Crystal record: Pb2Ge2SeTe3 (R-3m)

Pb2Ge2SeTe3 was modelled from Pb2Sn2SeTe3 (R-3m; itself made from PbTe by substitution) by replacing Sn by Ge.

r2SCAN: meta-GGA DFT (our DFT code), gave the structure
HSE06: hybrid DFT (our DFT code), at the r2SCAN geometry
PBEsol: plane-wave DFT (our DFT code), relaxed for itself

Computing times, on virtual CPUs of a shared AMD EPYC server
Method | k-points | One run
r2SCAN (our DFT code) | 9×9×9 | 2.3 min on 1 CPU
r2SCAN (VASP) | 9×9×9 | not given
PBEsol (our DFT code) | 9×9×9 | 73 s on 1 CPU
r2SCAN+rVV10 (our DFT code) | 9×9×9 | 44 s on 2 CPUs
B3LYP (our DFT code) | 5×5×5 | 46 s on 4 CPUs
HSE06 (our DFT code) | 9×9×9 | 61 s on 16 CPUs
One run is the wall time to compute the 8-atom cell from scratch, at fixed geometry with those k-points, plus any analysis of its bands, orbitals and charges, which differs between methods.

A machine-learned potential finds that this structure, once disturbed, distorts and gains at least 16 meV per atom. Spin-orbit coupling is left out of the properties listed below, though the crystal holds Pb and Te.

Property | r2SCAN | HSE06 | PBEsol
Band gap (eV) | 0.49 | 0.59 | 0.10
Formation energy (eV/atom) | −0.243 | n/a | −0.234
Volume per atom (Å³) | 29.32 | n/a | 28.14
Bulk modulus (GPa) | n/a | n/a | 51
Harmonic-mean hole mass (m_e) | 0.08 | 0.09 | n/a
Shear modulus (GPa) | n/a | n/a | 35

In r2SCAN the gap is nearly direct; the valence edge is mainly Te p and Pb s; the conduction edge is mainly Pb p and Ge p. The hybrid B3LYP in our DFT code disagrees on the band gap, giving 1.05 eV.

The polar vibrations of monochalcogenides of Ge, Sn or Pb are sensitive to the pseudopotential, the basis and, with a narrow gap or none, the k-mesh. Under one functional, two programs can differ on them by tens of cm⁻¹, and even on whether the cell is stable, so a difference between methods needn't come from the functional. At 0 K, PBEsol finds it unstable, with imaginary vibration at the zone centre (down to 52i cm⁻¹).

data_Pb2Ge2SeTe3
_symmetry_space_group_name_H-M 'R-3m'
_symmetry_Int_Tables_number 166
_cell_length_a 4.338
_cell_length_b 4.338
_cell_length_c 43.181
_cell_angle_alpha 90
_cell_angle_beta 90
_cell_angle_gamma 120
loop_
_atom_site_label
_atom_site_fract_x
_atom_site_fract_y
_atom_site_fract_z
Se1 0 0 0.5
Ge1 0 0 0.1327
Te1 0 0 0
Te2 0 0 0.2392
Pb1 0 0 0.3801

Ge has 3 Se at 2.90 and 3 Te at 3.01 Å.